Crystal record: HfZr3Mo2Si4 (Immm)

This crystal was derived from Hf2MoSi2 (P4/mbm) by replacing 75% of the Hf by Zr in an ordered pattern, then rearranging the Zr and Hf atoms into a pattern of space group Immm.

r2SCAN: meta-GGA DFT (our DFT code), gave the structure
HSE06: hybrid DFT (our DFT code), at the r2SCAN geometry
PBEsol: plane-wave DFT (our DFT code), relaxed for itself
PET-OMat-S: machine-learned potential, relaxed for itself

Computing times, on virtual CPUs of a shared AMD EPYC server
Method | k-points | One run
r2SCAN (our DFT code) | 5×5×5 | 2 min on 1 CPU
r2SCAN (GPAW) | 5×5×5 | not given
PBEsol (our DFT code) | 5×5×5 | 72 s on 1 CPU
HSE06 (our DFT code) | 5×5×5 | 77 s on 12 CPUs
PET-OMat-S | n/a | under 1 s on 1 CPU
PBEsol+DMFT (w2dynamics) | 6×6×6 | not given
One run is the wall time to compute the 20-atom cell from scratch, at fixed geometry with those k-points, plus any analysis of its bands, orbitals and charges, which differs between methods. DMFT's k-points and times are for primitive cells, which can have fewer atoms, and one run covers its bands and all the iterations of its loop.

HSE06 tends to make a metal's bands too wide and its moments too large, so a GGA is often nearer to measurement. The density of states is a broadened average over interpolated bands, and can be 20% or more from the value at the Fermi level itself.

{"space_group": "Immm (No. 71)", "abc_angstrom": [7.566, 9.469, 9.481], "angles": [90, 90, 90], "sites": [["Si", "8m", 0.2488, 0, 0.1268], ["Si", "8n", 0.249, 0.3722, 0], ["Mo", "8k", 0.25, 0.25, 0.25], ["Zr", "4i", 0, 0, 0.325], ["Zr", "4j", 0, 0.5, 0.1752], ["Zr", "4h", 0.5, 0.1748, 0], ["Hf", "4g", 0, 0.1747, 0]]}

At 0 K, PET-OMat-S finds no imaginary vibration at the zone centre.

Method | Formation energy (eV/atom) | Volume per atom (Å³) | Bulk modulus (GPa) | Density of states within 0.4 eV of E_F (states/eV per atom)
r2SCAN | −0.839 | 16.98 | n/a | 0.36
HSE06 | n/a | n/a | n/a | 0.27
PBEsol | −0.857 | 16.63 | n/a | 0.40
PET-OMat-S | −0.795 | 17.06 | 159 | n/a

It has no band gap in r2SCAN, and the states at the Fermi level are mainly Mo d and Zr d. It has none in HSE06 either. Dynamical mean-field theory (PBEsol+DMFT in w2dynamics; U = 3.2 eV and J = 0.53 eV on Mo d) describes the paramagnet at 600 K. Such results depend on U and J. The paramagnet is a Fermi liquid. It has a mass enhancement of 1.1 and no large unscreened d moment.